Relaxed structures: In4PSb3

In In4PSb3, every P atom was replaced by N or As. Each began in the structure of In4PSb3, and the atoms and the lattice relaxed within its symmetry.

In4NSb3 (Cm), relaxed in PBEsol (VASP):
{"group": "Cm", "cell": {"a": 14.385, "b": 4.291, "c": 7.57, "beta": 100.53}, "sites": [["In", "2a", 0.2404, 0.5, 0.2555], ["In", "2a", 0.2889, 0, 0.7619], ["In", "2a", 0.482, 0.5, 0.9381], ["In", "2a", 0.4887, 0, 0.5531], ["N", "2a", 0.4414, 0, 0.8126], ["Sb", "2a", 0.1815, 0, 0.0348], ["Sb", "2a", 0.189, 0.5, 0.586], ["Sb", "2a", 0.4381, 0.5, 0.3079]]}

In4AsSb3 (Cm), relaxed in PBEsol (VASP):
{"group": "Cm", "cell": {"a": 15.032, "b": 4.535, "c": 7.856, "beta": 100.06}, "sites": [["As", "2a", 0.4389, 0, 0.8143], ["In", "2a", 0.2468, 0.5, 0.2498], ["In", "2a", 0.2602, 0, 0.7514], ["In", "2a", 0.4955, 0.5, 0.9861], ["In", "2a", 0.4974, 0, 0.513], ["Sb", "2a", 0.186, 0, 0.0554], ["Sb", "2a", 0.1884, 0.5, 0.568], ["Sb", "2a", 0.4368, 0.5, 0.3119]]}

In4AsSb3 (Cm), held on the lattice of In4PSb3, relaxed in PBEsol (VASP):
{"group": "Cm", "cell": {"a": 14.903, "b": 4.496, "c": 7.789, "beta": 100.11}, "sites": [["As", "2a", 0.4391, 0, 0.8147], ["In", "2a", 0.2467, 0.5, 0.2497], ["In", "2a", 0.2604, 0, 0.7513], ["In", "2a", 0.4955, 0.5, 0.9862], ["In", "2a", 0.4973, 0, 0.5132], ["Sb", "2a", 0.1859, 0, 0.055], ["Sb", "2a", 0.1882, 0.5, 0.5681], ["Sb", "2a", 0.4369, 0.5, 0.3118]]}
